Relaxed structures from a DFT study of interstitial F in GeSe (Pnma)

They can include metastable forms and reference structures, such as a clean host or a free molecule. Learned potentials proposed many of the starting structures, and made any amorphous part.

A periodic cell (FGe24Se24, charge -1), relaxed in r2SCAN+rVV10:
49
Lattice="0 -3.7969 -9.0978 0 -11.3908 0 -10.9665 0 -4.5489" pbc="T T T"
Se -9.178 -12.223 -11.481
Se -9.274 -4.582 -11.526
Se -9.357 -8.367 -11.393
Ge -6.828 -4.531 -10.813
Ge -6.93 -8.407 -10.667
Ge -6.715 -12.018 -10.626
Ge -1.32 -12.402 -9.638
Ge -1.391 -8.632 -9.638
Ge -1.324 -4.876 -9.617
Se -3.839 -12.479 -9.125
Se -3.877 -8.655 -9.092
Se -7.264 -6.413 -9.134
Se -3.832 -4.862 -9.08
Se -7.21 -2.707 -9.088
Se -7.399 -10.024 -8.777
Ge -9.689 -2.747 -8.621
Ge -9.766 -6.46 -8.533
Ge -9.875 -10.227 -8.426
Ge -4.162 -10.595 -7.421
Ge -4.203 -6.76 -7.405
Ge -4.153 -2.978 -7.4
Se -9.438 -12.296 -6.918
Se -9.407 -4.6 -6.862
Se -1.633 -2.973 -6.877
Se -1.66 -10.515 -6.828
Se -9.555 -8.271 -6.76
Se -1.713 -6.747 -6.79
Ge -6.941 -12.292 -6.505
Ge -7.002 -8.391 -6.515
Ge -6.9 -4.617 -6.302
Ge -1.229 -12.465 -5.219
Ge -1.357 -8.638 -5.112
Ge -1.35 -4.842 -5.147
Se -7.221 -10.382 -4.968
Se -3.699 -12.491 -4.601
Se -7.188 -6.494 -4.619
Se -7.148 -2.704 -4.649
Se -3.794 -8.717 -4.49
Se -3.825 -4.869 -4.546
Ge -9.588 -10.286 -4.109
Ge -9.606 -2.731 -4.052
Ge -9.605 -6.508 -4.006
Ge -4.204 -6.79 -2.862
Ge -4.178 -2.952 -2.903
Ge -3.997 -10.673 -2.816
F -6.083 -9.537 -2.706
Se -1.485 -10.541 -2.183
Se -1.723 -6.724 -2.23
Se -1.715 -2.947 -2.233

A periodic cell (FGe24Se24, charge +1), relaxed in r2SCAN+rVV10:
49
Lattice="0 -3.7969 -9.0978 0 -11.3908 0 -10.9665 0 -4.5489" pbc="T T T"
Se -9.485 -12.29 -11.672
Se -9.29 -8.507 -11.558
Se -9.309 -4.724 -11.579
F -6.121 -12.346 -11.527
Ge -6.831 -8.476 -10.958
Ge -6.856 -4.678 -10.942
Ge -7.508 -12.312 -10.432
Ge -1.324 -12.348 -9.617
Ge -1.328 -8.593 -9.606
Ge -1.299 -4.762 -9.605
Se -7.185 -6.59 -9.255
Se -7.32 -10.351 -9.163
Se -3.792 -12.389 -9.087
Se -3.807 -8.594 -9.075
Se -3.776 -4.803 -9.088
Se -7.315 -2.864 -9.118
Ge -9.645 -6.635 -8.601
Ge -9.901 -10.37 -8.409
Ge -9.975 -2.861 -8.378
Ge -4.122 -10.51 -7.399
Ge -4.116 -6.698 -7.401
Ge -4.097 -2.903 -7.407
Se -9.218 -8.461 -6.871
Se -9.302 -4.777 -6.864
Se -9.315 -12.304 -6.821
Se -1.639 -10.466 -6.786
Se -1.627 -6.692 -6.805
Se -1.616 -2.878 -6.833
Ge -6.759 -12.279 -6.344
Ge -6.693 -8.484 -6.29
Ge -6.755 -4.678 -6.339
Ge -1.254 -4.776 -5.164
Ge -1.295 -12.375 -5.146
Ge -1.322 -8.572 -5.103
Se -7.094 -10.42 -4.656
Se -7.026 -6.571 -4.635
Se -7.064 -2.786 -4.65
Se -3.731 -12.395 -4.529
Se -3.757 -8.59 -4.47
Se -3.696 -4.797 -4.549
Ge -9.578 -10.521 -4.253
Ge -9.534 -6.489 -4.259
Ge -9.564 -2.828 -4.165
Ge -4.056 -2.922 -2.893
Ge -4.061 -10.523 -2.818
Ge -4.055 -6.656 -2.809
Se -1.568 -10.469 -2.214
Se -1.584 -6.672 -2.22
Se -1.582 -2.882 -2.196

A periodic cell (FGe24Se24, charge -1), relaxed in r2SCAN+rVV10:
49
Lattice="0 -3.7969 -9.0978 0 -11.3908 0 -10.9665 0 -4.5489" pbc="T T T"
Ge -9.828 -6.642 -13.01
Se -9.354 -12.315 -11.476
Se -9.284 -8.586 -11.452
Se -9.411 -4.702 -11.398
Ge -6.859 -12.305 -10.885
Ge -6.804 -8.489 -10.855
Ge -6.9 -4.707 -10.869
Ge -1.668 -4.853 -9.459
Se -4.215 -4.542 -9.389
Se -7.157 -10.427 -9.188
Se -7.157 -6.614 -9.171
Se -7.239 -2.791 -9.2
Se -3.64 -8.676 -9.053
Se -3.777 -12.294 -9.047
Ge -9.624 -10.417 -8.591
Ge -9.605 -6.648 -8.613
Ge -9.707 -2.815 -8.6
Ge -3.029 -6.553 -7.943
Ge -4.36 -2.883 -7.528
Ge -4.058 -10.453 -7.287
Se -9.367 -12.324 -6.901
Se -9.265 -8.524 -6.92
F -4.493 -6.517 -6.87
Se -9.335 -4.729 -6.936
Se -1.864 -3.016 -6.798
Se -1.641 -10.52 -6.595
Ge -6.9 -12.322 -6.267
Ge -6.769 -8.542 -6.304
Ge -6.848 -4.645 -6.293
Se -1.317 -6.905 -6.241
Ge -1.5 -12.53 -5.062
Ge -1.397 -4.739 -4.934
Se -7.149 -6.607 -4.655
Se -7.248 -10.416 -4.61
Ge -1.397 -8.83 -4.613
Se -3.925 -8.581 -4.579
Se -7.335 -2.808 -4.598
Se -3.866 -4.802 -4.475
Se -3.946 -12.404 -4.435
Ge -9.619 -6.639 -4.08
Ge -9.717 -10.429 -4.034
Ge -4.175 -6.749 -2.854
Ge -4.198 -2.955 -2.785
Ge -4.159 -10.459 -2.733
Se -1.643 -10.513 -2.276
Se -1.659 -6.747 -2.342
Se -1.717 -2.863 -2.185
Ge -1.191 -4.868 -0.7
Ge -1.324 -8.634 -0.609

A periodic cell (FGe24Se24, charge -1), relaxed in r2SCAN+rVV10:
49
Lattice="0 -3.7969 -9.0978 0 -11.3908 0 -10.9665 0 -4.5489" pbc="T T T"
Se -9.254 -12.37 -11.513
Se -9.332 -8.533 -11.525
Se -9.241 -4.739 -11.497
Ge -6.753 -12.391 -10.824
Ge -6.907 -8.526 -10.847
Ge -6.774 -4.72 -10.813
Ge -1.42 -4.784 -9.65
Ge -1.487 -12.382 -9.589
Se -7.208 -10.436 -9.195
Se -7.193 -6.644 -9.167
Se -7.198 -2.881 -9.115
Se -3.836 -4.835 -9.003
Se -3.87 -12.381 -8.942
Se -3.625 -8.726 -8.748
Ge -9.676 -10.473 -8.616
Ge -9.686 -6.655 -8.608
Ge -9.681 -2.867 -8.607
Ge -4.044 -6.705 -7.254
Ge -4.02 -2.918 -7.286
Se -9.312 -12.358 -6.929
Ge -3.947 -10.528 -6.949
Se -9.344 -8.558 -6.943
Se -9.364 -4.757 -6.909
Se -1.495 -2.886 -6.85
Se -1.44 -10.581 -6.777
Se -1.55 -6.695 -6.791
Ge -6.825 -12.306 -6.359
Ge -6.848 -8.494 -6.364
Ge -6.859 -4.736 -6.362
Ge -1.232 -12.438 -5.091
Ge -1.29 -8.627 -5.088
Ge -1.334 -4.769 -5.143
Se -3.822 -4.749 -4.815
Se -3.751 -12.365 -4.666
Se -7.135 -10.414 -4.679
Se -3.712 -8.626 -4.665
Se -7.174 -6.621 -4.666
Se -7.133 -2.84 -4.683
Ge -9.607 -10.451 -4.093
Ge -9.623 -6.682 -4.092
Ge -9.594 -2.811 -4.099
Ge -4.151 -10.43 -3.019
Ge -4.183 -2.916 -3.001
F -4.949 -6.935 -2.337
Ge -3.906 -5.47 -2.28
Se -1.732 -10.481 -2.227
Se -1.7 -6.646 -2.175
Se -1.727 -2.925 -2.201
Ge -1.15 -4.78 -0.511

A periodic cell (FGe48Se48, charge -1), relaxed in r2SCAN+rVV10:
97
Lattice="-10.9665 0 9.0978 10.9665 0 9.0978 0 11.3908 9.0978" pbc="T T T"
Se -1.566 1.019 2.356
Ge -1.333 2.687 4.323
Se 3.883 0.941 4.525
Ge 1.37 0.954 5.106
Ge 1.408 4.74 5.096
Ge -4.163 0.923 6.263
Se 1.636 2.844 6.817
Se 1.585 6.649 6.798
Se -1.648 0.917 6.928
Se -1.612 4.73 6.905
Ge 4.132 2.852 7.385
Ge -1.361 2.815 8.609
Ge -1.35 6.631 8.618
Se 7.116 2.692 8.99
Se 3.865 0.943 9.078
Se -7.096 0.951 9.055
Se 3.864 4.751 9.079
Se -3.858 2.847 9.17
Se -3.85 6.638 9.174
Ge 1.364 0.95 9.634
Ge 1.371 4.754 9.625
Ge -9.587 0.959 9.658
Ge 1.32 8.55 9.654
Ge -4.109 0.937 10.862
Ge 6.908 0.974 10.903
Ge -4.116 4.741 10.875
Ge -4.1 8.543 10.886
Se 1.638 2.854 11.325
F 6.541 4.875 11.282
Se 1.629 6.651 11.334
Se -1.61 0.906 11.406
Se -9.258 2.83 11.371
Se -1.617 4.729 11.449
Se -1.606 8.533 11.435
Se 1.63 10.446 11.354
Ge -6.768 2.838 11.924
Ge 4.158 2.854 11.874
Se 9.705 4.653 11.905
Ge -6.786 6.654 11.928
Ge 4.157 6.656 11.883
Ge 4.138 10.433 11.923
Ge -1.349 2.805 13.12
Ge -1.366 10.463 13.118
Ge -1.361 6.636 13.153
Se 3.868 0.958 13.602
Se -7.057 4.742 13.623
Se 3.886 4.749 13.589
Se 3.862 8.542 13.619
Se -7.098 8.557 13.611
Se -3.86 10.522 13.567
Se -3.855 2.797 13.656
Se 7.119 2.854 13.75
Se -3.863 6.66 13.703
Se 7.111 6.631 13.772
Ge 1.369 0.957 14.162
Ge 1.392 4.76 14.156
Ge 1.363 8.545 14.199
Ge -4.098 0.882 15.35
Ge -4.137 4.715 15.349
Ge 6.83 8.526 15.422
Ge -4.062 8.593 15.416
Ge 6.85 4.735 15.461
Se -1.633 4.717 15.845
Se -1.587 0.846 15.865
Se 1.63 2.857 15.866
Se 1.623 6.635 15.893
Se -1.583 8.593 15.873
Se 1.644 10.441 15.903
Se 9.335 8.539 16.034
Ge -6.833 10.445 16.447
Ge 4.129 2.856 16.465
Ge -6.878 6.648 16.463
Ge 4.121 6.642 16.456
Ge 4.145 10.441 16.465
Ge -1.334 2.768 17.503
Ge -1.554 6.566 17.634
Ge -1.363 10.389 17.669
Ge 9.615 10.435 17.698
Se -4.093 6.897 17.823
Se 3.843 4.747 18.162
Se 3.867 8.54 18.16
Se -7.158 8.56 18.156
Se -3.866 10.453 18.253
Se 7.129 10.452 18.311
Ge 1.366 8.523 18.744
Ge 1.347 4.741 18.809
Ge -3.052 4.815 19.194
Ge -4.21 8.484 19.814
Se -1.684 8.388 20.447
Se 1.621 10.429 20.434
Se 1.684 6.654 20.474
Ge 4.127 10.448 21.004
Ge -1.373 10.319 22.126
Ge -1.354 6.714 22.406
Se -3.86 10.361 22.739
Ge 1.36 8.549 23.28
Se 1.634 10.46 24.97

A periodic cell (FGe48Se48, charge +1), relaxed in r2SCAN+rVV10:
97
Lattice="-10.9665 0 9.0978 10.9665 0 9.0978 0 11.3908 9.0978" pbc="T T T"
Se -1.661 0.946 2.331
Ge -1.429 2.844 4.034
Se 3.754 0.908 4.589
Ge 1.129 0.938 5.287
Ge 1.143 4.786 5.274
Ge -4.125 0.935 6.301
Se -1.607 0.945 6.868
Se 1.586 2.866 6.907
Se -1.611 4.749 6.873
Se 1.608 6.687 6.863
Ge 4.133 2.862 7.427
Ge -1.356 2.847 8.592
Ge -1.354 6.668 8.563
Se -7.1 0.935 9.006
Se 3.852 0.965 9.116
Se -3.836 2.847 9.147
Se 7.09 2.845 9.141
Se 3.844 4.76 9.114
Se -3.845 6.65 9.117
Ge -9.579 0.855 9.504
Ge 1.335 8.53 9.64
Ge 1.335 0.967 9.679
Ge 1.329 4.76 9.68
Ge -4.082 0.927 10.847
Ge 6.811 0.945 10.844
Ge 6.812 4.746 10.842
Ge -4.125 8.529 10.826
Ge -4.076 4.76 10.853
Se -9.531 2.855 11.209
F -6.184 2.85 11.219
Se 1.615 10.462 11.305
Se -1.583 0.937 11.411
Se 1.628 2.863 11.372
Se -1.577 4.752 11.414
Se 1.623 6.669 11.364
Se -1.634 8.548 11.421
Ge -6.864 6.667 11.833
Ge 4.109 10.441 11.847
Ge 4.133 2.864 11.924
Ge 4.127 6.667 11.915
Ge -7.498 2.857 12.4
Ge -1.357 2.842 13.116
Ge -1.366 6.644 13.121
Ge -1.393 10.438 13.124
Se 3.853 0.949 13.617
Se 3.858 4.769 13.621
Se -7.126 8.511 13.583
Se 3.84 8.599 13.593
Se -3.86 2.846 13.683
Se 7.065 2.849 13.706
Se -7.201 4.808 13.681
Se -3.868 6.624 13.688
Se 7.093 6.653 13.696
Se -3.879 10.428 13.695
Ge 1.349 0.959 14.164
Ge 1.353 4.767 14.166
Ge 1.339 8.574 14.189
Ge -4.111 0.961 15.389
Ge -4.109 4.728 15.392
Ge 6.839 4.758 15.402
Ge -4.136 8.521 15.394
Ge 6.835 8.558 15.396
Se 1.62 2.863 15.867
Se 1.627 6.672 15.873
Se -1.624 0.95 15.964
Se -1.62 4.738 15.962
Se -1.632 8.52 15.952
Se 9.337 8.559 15.952
Se 1.608 10.421 15.966
Ge 4.114 2.859 16.413
Ge 4.133 6.671 16.429
Ge -6.837 10.434 16.42
Ge -6.837 6.652 16.519
Ge 4.134 10.459 16.527
Ge -1.381 2.844 17.669
Ge -1.371 6.636 17.662
Ge -1.351 10.413 17.657
Ge 9.598 10.441 17.663
Se 3.86 4.777 18.108
Se -3.868 6.639 18.234
Se 3.85 8.538 18.18
Se -7.116 8.568 18.172
Se -3.839 10.428 18.213
Se 7.101 10.442 18.238
Ge 1.378 4.862 18.604
Ge 1.333 8.587 18.735
Ge -4.128 8.546 19.921
Se 1.606 6.65 20.399
Se -1.66 4.741 20.522
Se -1.637 8.536 20.517
Se 1.617 10.447 20.464
Ge 4.125 10.446 21.004
Ge -1.388 6.643 22.215
Ge -1.374 10.438 22.221
Se -3.877 10.454 22.786
Ge 1.339 8.532 23.276
Se 1.628 10.435 24.957

A periodic cell (FGe24Se24, charge -1), relaxed in r2SCAN+rVV10:
49
Lattice="0 -3.7969 -9.0978 0 -11.3908 0 -10.9665 0 -4.5489" pbc="T T T"
Se -9.285 -12.347 -11.576
Se -9.308 -8.554 -11.553
Se -9.311 -4.753 -11.531
Ge -6.836 -4.743 -10.957
Ge -6.81 -12.29 -10.935
Ge -6.825 -8.518 -10.929
Ge -1.436 -12.358 -9.576
Ge -1.419 -4.753 -9.511
Se -7.218 -10.431 -9.253
Ge -1.529 -8.578 -9.25
Se -7.145 -6.643 -9.264
Se -7.107 -2.829 -9.264
Se -3.961 -12.395 -9.187
Se -4.042 -8.695 -9.14
Se -3.917 -4.782 -9.128
Ge -9.642 -6.723 -8.652
Ge -9.679 -10.444 -8.602
Ge -9.537 -2.862 -8.647
Ge -4.29 -10.567 -7.457
Ge -4.236 -6.747 -7.458
Ge -4.181 -2.883 -7.467
Se -1.685 -2.805 -7.091
Se -9.278 -12.372 -6.962
Se -1.819 -6.712 -6.979
Se -9.274 -4.772 -6.989
Se -1.772 -10.437 -6.921
Se -9.221 -8.585 -6.915
Ge -6.807 -4.735 -6.378
Ge -6.784 -12.322 -6.336
Ge -6.743 -8.552 -6.331
Ge -1.313 -12.352 -5.295
Ge -1.366 -8.472 -5.292
Se -7.118 -6.638 -4.692
F -0.57 -5.155 -4.665
Se -7.142 -2.848 -4.668
Se -7.105 -10.451 -4.638
Ge -1.516 -3.615 -4.603
Se -3.742 -12.44 -4.487
Se -3.768 -8.587 -4.537
Se -3.769 -4.726 -4.455
Ge -9.599 -6.657 -4.163
Ge -9.597 -10.468 -4.144
Ge -9.629 -2.845 -4.115
Ge -4.039 -10.502 -2.856
Ge -3.996 -6.694 -2.804
Ge -4.27 -2.905 -2.765
Se -1.617 -10.5 -2.181
Se -1.607 -6.665 -2.139
Se -1.801 -2.974 -1.929

A periodic cell (FGe48Se48, charge -1), relaxed in r2SCAN+rVV10:
97
Lattice="-10.9665 0 9.0978 10.9665 0 9.0978 0 11.3908 9.0978" pbc="T T T"
Se -1.671 0.981 2.289
Ge -1.358 3.054 3.807
Se 3.835 0.966 4.498
Ge 1.388 4.704 5.026
Ge 1.327 0.97 5.08
Ge -4.128 1.073 6.216
Se 1.595 6.637 6.737
Se -1.655 1.046 6.794
Se 1.61 2.838 6.801
Se -1.671 4.79 6.955
Ge 4.097 2.853 7.353
Ge -1.423 2.873 8.571
Ge -1.457 6.607 8.734
Se -7.162 0.967 9.017
Se 7.006 2.798 9.039
Se 3.813 4.765 9.038
Se 3.823 0.955 9.061
Se -3.932 2.896 9.132
Se -3.95 6.641 9.249
Ge -9.659 0.98 9.621
Ge 1.321 0.974 9.606
Ge 1.315 4.762 9.618
Ge 1.321 8.566 9.617
Ge 6.869 4.746 10.738
Ge -4.217 0.975 10.767
Ge 6.784 1 10.852
Ge -4.191 4.731 10.907
Ge -4.159 8.563 10.934
Se -1.704 1.049 11.312
Se -9.357 2.874 11.319
Se 1.595 2.864 11.319
Se 1.593 6.666 11.317
Se 1.602 10.469 11.313
Se -1.677 4.761 11.448
Se -1.649 8.563 11.446
Ge -6.843 2.856 11.893
Ge 4.109 2.87 11.879
Ge -6.853 6.643 11.864
Ge 4.105 6.667 11.87
Ge 4.106 10.467 11.892
Ge -1.392 2.844 13.109
Ge -1.386 6.662 13.148
Ge -1.405 10.51 13.115
F 10.319 6.174 13.55
Se 3.822 0.973 13.584
Se 7.108 2.976 13.603
Se -7.047 4.751 13.587
Se 3.835 4.772 13.577
Se -7.103 8.553 13.571
Se 3.826 8.564 13.582
Se -3.874 2.823 13.702
Se -3.878 6.657 13.707
Se 7.074 6.712 13.715
Se -3.9 10.505 13.667
Ge 1.315 0.963 14.148
Ge 1.336 4.764 14.146
Ge 1.327 8.569 14.159
Ge -4.093 0.907 15.39
Ge -4.13 4.734 15.407
Ge 6.833 4.791 15.373
Ge -4.139 8.591 15.383
Ge 6.682 8.58 15.405
Se 1.59 2.86 15.842
Se 1.604 6.666 15.845
Se -1.646 8.602 15.927
Se 1.597 10.457 15.869
Se -1.641 0.905 15.996
Se -1.638 4.742 15.969
Se 9.187 8.531 16.231
Ge 4.091 2.864 16.413
Ge -6.89 6.652 16.423
Ge 4.101 6.658 16.441
Ge -6.887 10.46 16.413
Ge 4.103 10.462 16.444
Ge -1.422 6.678 17.647
Ge -1.425 10.511 17.63
Ge -1.436 2.899 17.759
Ge 9.529 10.512 17.798
Se 3.812 4.753 18.123
Se -3.928 6.671 18.104
Se -7.152 8.566 18.12
Se 3.843 8.56 18.14
Se -3.95 10.534 18.089
Se 7.031 10.456 18.314
Ge 1.304 4.776 18.724
Ge 1.343 8.544 18.71
Ge -4.117 8.602 19.785
Se -1.611 8.683 20.136
Se -1.661 4.742 20.192
Se 1.618 6.657 20.421
Se 1.606 10.455 20.409
Ge 4.106 10.47 20.982
Ge -1.357 10.497 22
Ge -1.549 7.745 22.606
Se -3.849 10.403 22.75
Ge 1.385 8.546 23.253
Se 1.577 10.443 24.948

A periodic cell (FGe48Se48, charge -1), relaxed in r2SCAN+rVV10:
97
Lattice="-10.9665 0 9.0978 10.9665 0 9.0978 0 11.3908 9.0978" pbc="T T T"
Se -1.517 0.892 2.235
Ge -1.384 2.834 3.944
Se 3.9 0.957 4.504
Ge 1.384 0.957 5.061
Ge 1.382 4.762 5.054
Ge -4.11 1.124 6.113
Se -1.611 1.055 6.806
Se 1.658 2.863 6.756
Se 1.663 6.662 6.764
Se -1.579 4.795 6.92
Ge 4.154 2.858 7.329
Ge -1.344 2.865 8.58
Ge -1.186 6.668 8.607
Se 3.898 0.951 9.021
Se 3.885 4.758 9.03
Se -7.087 0.931 9.084
Se 7.132 2.821 9.15
Se -3.809 2.873 9.239
Se -3.701 6.608 9.417
Ge -9.577 0.941 9.63
Ge 1.396 0.959 9.594
Ge 1.389 4.745 9.621
Ge 1.399 8.551 9.628
Ge 6.91 4.752 10.833
Ge -4.056 0.953 10.858
Ge 6.928 0.98 10.942
Ge -4.02 4.689 11.024
Ge -4.043 8.598 10.976
Se 1.689 2.844 11.307
Se -9.288 2.85 11.319
Se 1.653 6.643 11.322
Se 1.672 10.438 11.339
Se -1.543 0.971 11.407
Se -1.526 4.717 11.525
Se -1.547 8.547 11.495
Ge -6.795 2.857 11.899
Ge 4.201 2.865 11.912
Ge 4.153 6.632 11.893
Ge -6.802 6.651 11.896
Ge 4.172 10.452 11.891
Ge -1.288 10.478 13.136
Ge -1.277 2.808 13.183
Ge -1.311 6.649 13.203
Se 7.1 6.765 13.323
Se 7.15 2.828 13.417
Se 3.89 0.96 13.6
Se 3.874 4.749 13.604
Se -7.073 4.756 13.601
Se 3.888 8.541 13.591
Se -7.075 8.555 13.592
Se -3.794 2.846 13.719
Se -3.818 6.646 13.726
Se -3.8 10.455 13.673
Ge 1.379 4.729 14.144
Ge 1.376 0.944 14.166
Ge 1.386 8.557 14.161
Ge 6.841 8.575 15.188
Ge -4.08 0.93 15.379
Ge -4.083 4.742 15.422
Ge -4.071 8.59 15.396
Ge 7.067 5.847 15.804
Se 1.626 6.637 15.849
Se 1.573 2.835 15.862
F 6.114 4.308 15.866
Se 9.336 8.484 15.937
Se 1.666 10.447 15.861
Se -1.605 0.902 15.989
Se -1.598 4.744 15.987
Se -1.579 8.576 15.96
Ge 4.102 2.796 16.406
Ge 4.103 6.632 16.436
Ge -6.805 6.653 16.432
Ge 4.173 10.441 16.428
Ge -6.8 10.453 16.46
Ge -1.353 10.534 17.61
Ge -1.343 2.821 17.684
Ge -1.338 6.667 17.676
Ge 9.588 10.374 17.671
Se 3.886 4.726 18.121
Se -7.068 8.54 18.141
Se 3.913 8.529 18.131
Se -3.834 6.672 18.211
Se -3.824 10.511 18.184
Se 7.131 10.392 18.273
Ge 1.407 4.742 18.708
Ge 1.41 8.551 18.694
Ge -4.055 8.578 19.918
Se -1.552 4.747 20.399
Se 1.673 6.656 20.404
Se -1.527 8.61 20.374
Se 1.688 10.449 20.391
Ge 4.184 10.457 20.997
Ge -1.364 6.682 22.072
Ge -1.266 10.445 22.149
Se -3.777 10.518 22.686
Ge 1.386 8.561 23.262
Se 1.66 10.445 24.969

A periodic cell (FGe24Se24, charge -1), relaxed in r2SCAN+rVV10:
49
Lattice="0 -3.7969 -9.0978 0 -11.3908 0 -10.9665 0 -4.5489" pbc="T T T"
Se -9.267 -8.504 -11.495
Se -9.316 -4.685 -11.469
Se -9.232 -12.266 -11.446
Ge -6.709 -12.281 -10.856
Ge -6.761 -8.425 -10.878
Ge -6.831 -4.672 -10.85
Ge -1.327 -8.555 -9.575
Ge -1.432 -12.351 -9.335
Ge -1.512 -4.817 -9.301
Se -6.862 -10.36 -9.197
Se -7.208 -6.585 -9.181
Se -7.161 -2.779 -9.175
Se -3.83 -8.58 -9.103
Se -4.034 -4.872 -9.074
Se -3.931 -12.355 -9.029
Ge -9.383 -10.356 -8.741
Ge -9.689 -6.601 -8.574
Ge -9.664 -2.795 -8.617
Ge -4.249 -10.454 -7.391
Ge -4.231 -6.76 -7.379
Ge -4.318 -2.954 -7.413
Se -9.299 -12.247 -7
Se -1.742 -10.452 -6.893
Se -9.283 -8.512 -6.935
Se -9.301 -4.684 -6.905
Se -1.86 -2.981 -6.921
Se -1.765 -6.684 -6.831
Ge -6.848 -12.252 -6.335
Ge -6.817 -8.468 -6.306
Ge -6.822 -4.664 -6.295
Ge -1.258 -12.346 -5.194
Ge -1.377 -4.78 -5.215
Ge -1.23 -8.657 -5.135
Se -7.152 -10.385 -4.628
Se -7.124 -6.583 -4.611
Se -7.172 -2.755 -4.645
Se -3.783 -4.83 -4.475
Se -3.688 -12.341 -4.439
Se -3.656 -8.654 -4.385
F -0.776 -10.61 -4.192
Ge -9.603 -6.615 -4.064
Ge -9.614 -10.367 -4.04
Ge -9.639 -2.807 -4.049
Ge -4.023 -6.734 -2.762
Ge -4.046 -2.899 -2.808
Ge -4.062 -10.517 -2.688
Se -1.597 -6.713 -2.092
Se -1.627 -2.841 -2.124
Se -1.709 -10.475 -1.765

A periodic cell (FGe48Se48, charge -1), relaxed in r2SCAN+rVV10:
97
Lattice="-10.9665 0 9.0978 10.9665 0 9.0978 0 11.3908 9.0978" pbc="T T T"
Se -1.618 0.933 2.302
Ge -1.389 2.852 3.999
Se 3.839 0.949 4.511
Ge 1.341 0.954 5.081
Ge 1.338 4.745 5.077
Ge -4.15 0.923 6.186
Ge 6.827 0.926 6.437
Se -1.654 0.922 6.624
Se -1.68 4.77 6.711
Se 1.639 2.841 6.788
Se 1.61 6.654 6.766
Ge 4.17 2.877 7.348
Ge -1.262 2.76 8.418
Ge -1.378 6.537 8.512
Se -7.106 0.952 9.051
Se 4.147 0.962 9.051
Se -3.759 2.741 9.133
Se 7.139 2.877 9.148
Se 3.853 4.754 9.053
Se -3.859 6.544 9.151
F -0.789 0.816 9.372
Ge 1.614 0.977 9.504
Ge -9.609 0.949 9.611
Ge 1.335 4.746 9.617
Ge 1.356 8.544 9.615
Ge 6.848 0.935 10.823
Ge -4.075 4.627 10.836
Ge 6.855 4.797 10.833
Ge -4.111 8.464 10.838
Ge -4.132 0.925 10.875
Se -9.345 2.848 11.31
Se 1.612 2.838 11.298
Se 1.606 6.646 11.322
Se 1.624 10.442 11.31
Se -1.626 8.475 11.403
Se -1.625 4.636 11.481
Se -1.746 0.943 11.838
Ge -6.846 2.845 11.901
Ge 4.089 2.859 11.88
Ge -6.863 6.648 11.88
Ge 4.107 6.657 11.894
Ge 4.123 10.443 11.907
Ge -1.409 6.596 13.148
Ge -1.396 10.399 13.102
Ge -1.472 2.866 13.365
Se 3.828 0.952 13.576
Se 7.062 2.844 13.587
Se -7.139 4.754 13.591
Se 3.83 4.758 13.589
Se -3.935 6.556 13.608
Se 7.056 6.672 13.645
Se 3.827 8.546 13.609
Se -7.138 8.551 13.573
Se -3.914 10.411 13.571
Se -3.961 2.851 13.84
Ge 1.336 0.953 14.173
Ge 1.333 4.746 14.174
Ge 1.333 8.56 14.197
Ge 6.813 4.737 15.31
Ge -4.161 8.494 15.275
Ge -4.19 4.783 15.456
Ge 6.792 8.466 15.47
Se -1.699 8.438 15.729
Se 1.623 2.849 15.876
Se 1.61 6.647 15.878
Se 1.632 10.466 15.908
Se -1.624 0.932 16.012
Se -1.667 4.748 15.992
Se 9.313 8.5 15.999
Ge 4.127 2.852 16.446
Ge -6.851 6.652 16.444
Ge -6.836 10.448 16.442
Ge 4.118 6.644 16.454
Ge 4.166 10.43 16.455
Ge -1.247 10.464 17.521
Ge -1.385 6.729 17.568
Ge -1.344 2.866 17.693
Ge 9.627 10.392 17.696
Se -7.108 8.556 18.143
Se 3.857 4.74 18.155
Se -3.862 6.716 18.243
Se 3.86 8.544 18.153
Se 7.14 10.387 18.248
Se -3.756 10.494 18.245
Ge 1.348 4.751 18.711
Ge 1.334 8.56 18.705
Ge -4.08 8.615 19.94
Se 1.602 6.65 20.415
Se 1.603 10.483 20.373
Se -1.628 4.783 20.501
Se -1.623 8.61 20.599
Ge 4.082 10.449 20.959
Ge -1.388 6.655 22.243
Ge -1.462 10.397 22.459
Se -3.952 10.396 22.938
Ge 1.334 8.556 23.261
Se 1.623 10.445 24.972

A periodic cell (FGe24Se24, charge +1), relaxed in HSE06:
49
Lattice="0 -3.7969 -9.0978 0 -11.3908 0 -10.9665 0 -4.5489" pbc="T T T"
Se -9.49 -12.285 -11.658
Se -9.29 -8.499 -11.554
Se -9.312 -4.715 -11.572
F -6.149 -12.348 -11.498
Ge -6.837 -8.457 -10.95
Ge -6.867 -4.675 -10.929
Ge -7.515 -12.308 -10.41
Ge -1.283 -12.344 -9.621
Ge -1.317 -8.591 -9.614
Ge -1.288 -4.768 -9.616
Se -7.326 -10.337 -9.151
Se -7.173 -6.579 -9.247
Se -3.735 -12.389 -9.082
Se -3.793 -8.598 -9.087
Se -3.757 -4.803 -9.101
Se -7.313 -2.867 -9.093
Ge -9.639 -6.636 -8.594
Ge -9.88 -10.373 -8.388
Ge -9.934 -2.873 -8.375
Ge -4.1 -10.511 -7.414
Ge -4.095 -6.697 -7.422
Ge -4.073 -2.909 -7.423
Se -9.224 -8.46 -6.856
Se -9.317 -4.777 -6.851
Se -9.326 -12.322 -6.818
Se -1.649 -10.461 -6.79
Se -1.627 -6.694 -6.812
Se -1.616 -2.888 -6.84
Ge -6.782 -12.297 -6.328
Ge -6.722 -8.487 -6.284
Ge -6.783 -4.676 -6.327
Ge -1.307 -12.379 -5.161
Ge -1.272 -4.782 -5.171
Ge -1.329 -8.566 -5.11
Se -7.124 -10.431 -4.667
Se -3.738 -12.4 -4.557
Se -7.042 -6.571 -4.639
Se -3.707 -4.788 -4.575
Se -7.086 -2.796 -4.628
Se -3.757 -8.592 -4.495
Ge -9.6 -10.52 -4.241
Ge -9.541 -6.487 -4.234
Ge -9.582 -2.818 -4.154
Ge -4.047 -2.922 -2.908
Ge -4.041 -10.523 -2.837
Ge -4.039 -6.653 -2.833
Se -1.556 -10.466 -2.212
Se -1.574 -6.666 -2.225
Se -1.589 -2.884 -2.205
